Relaxed structures: Mg6Ag2Ga

In Mg6Ag2Ga, every Mg atom was replaced by Cd or In. Each began in the structure of Mg6Ag2Ga, and the atoms and the lattice relaxed within its symmetry.

Mg6Ag2Ga (P-3m1), relaxed in PBEsol (VASP):
{"group": "P-3m1", "cell": {"a": 4.762, "c": 8.79}, "sites": [["Ag", "2d", "1/3", "2/3", 0.7605], ["Ga", "1a", 0, 0, 0], ["Mg", "2c", 0, 0, 0.3128], ["Mg", "2d", "1/3", "2/3", 0.097], ["Mg", "2d", "1/3", "2/3", 0.4423]]}

Mg6Ag2Ga (P-3m1), relaxed in SOGGA (VASP):
{"group": "P-3m1", "cell": {"a": 4.755, "c": 8.77}, "sites": [["Ag", "2d", "1/3", "2/3", 0.7627], ["Ga", "1a", 0, 0, 0], ["Mg", "2c", 0, 0, 0.3136], ["Mg", "2d", "1/3", "2/3", 0.0977], ["Mg", "2d", "1/3", "2/3", 0.4428]]}

Cd6Ag2Ga (P-3m1), unstable to distortion according to a learned potential, relaxed in PBEsol (VASP):
{"group": "P-3m1", "cell": {"a": 4.823, "c": 8.669}, "sites": [["Ag", "2d", "1/3", "2/3", 0.7665], ["Cd", "2c", 0, 0, 0.3226], ["Cd", "2d", "1/3", "2/3", 0.0993], ["Cd", "2d", "1/3", "2/3", 0.4364], ["Ga", "1a", 0, 0, 0]]}

Cd6Ag2Ga (P-3m1), unstable to distortion according to a learned potential, relaxed in SOGGA (VASP):
{"group": "P-3m1", "cell": {"a": 4.793, "c": 8.615}, "sites": [["Ag", "2d", "1/3", "2/3", 0.7676], ["Cd", "2c", 0, 0, 0.323], ["Cd", "2d", "1/3", "2/3", 0.1], ["Cd", "2d", "1/3", "2/3", 0.4372], ["Ga", "1a", 0, 0, 0]]}

In6Ag2Ga (P-3m1), relaxed in PBEsol (VASP):
{"group": "P-3m1", "cell": {"a": 4.74, "c": 10.784}, "sites": [["Ag", "2d", "1/3", "2/3", 0.8174], ["Ga", "1a", 0, 0, 0], ["In", "2c", 0, 0, 0.2963], ["In", "2d", "1/3", "2/3", 0.1099], ["In", "2d", "1/3", "2/3", 0.5542]]}

In6Ag2Ga (P-3m1), relaxed in SOGGA (VASP):
{"group": "P-3m1", "cell": {"a": 4.724, "c": 10.63}, "sites": [["Ag", "2d", "1/3", "2/3", 0.8188], ["Ga", "1a", 0, 0, 0], ["In", "2c", 0, 0, 0.2974], ["In", "2d", "1/3", "2/3", 0.1108], ["In", "2d", "1/3", "2/3", 0.5531]]}

In6Ag2Ga (P-3m1), held on the lattice of Mg6Ag2Ga, relaxed in r2SCAN (VASP):
{"group": "P-3m1", "cell": {"a": 4.773, "c": 8.816}, "sites": [["Ag", "2d", "1/3", "2/3", 0.7745], ["Ga", "1a", 0, 0, 0], ["In", "2c", 0, 0, 0.315], ["In", "2d", "1/3", "2/3", 0.0992], ["In", "2d", "1/3", "2/3", 0.443]]}

In6Ag2Ga (P-3m1), held on the lattice of Mg6Ag2Ga, relaxed in PBEsol (VASP):
{"group": "P-3m1", "cell": {"a": 4.762, "c": 8.79}, "sites": [["Ag", "2d", "1/3", "2/3", 0.7784], ["Ga", "1a", 0, 0, 0], ["In", "2c", 0, 0, 0.3163], ["In", "2d", "1/3", "2/3", 0.102], ["In", "2d", "1/3", "2/3", 0.4473]]}

In6Ag2Ga (P-3m1), held on the lattice of Mg6Ag2Ga, relaxed in SOGGA (VASP):
{"group": "P-3m1", "cell": {"a": 4.755, "c": 8.769}, "sites": [["Ag", "2d", "1/3", "2/3", 0.7775], ["Ga", "1a", 0, 0, 0], ["In", "2c", 0, 0, 0.3164], ["In", "2d", "1/3", "2/3", 0.1017], ["In", "2d", "1/3", "2/3", 0.4464]]}
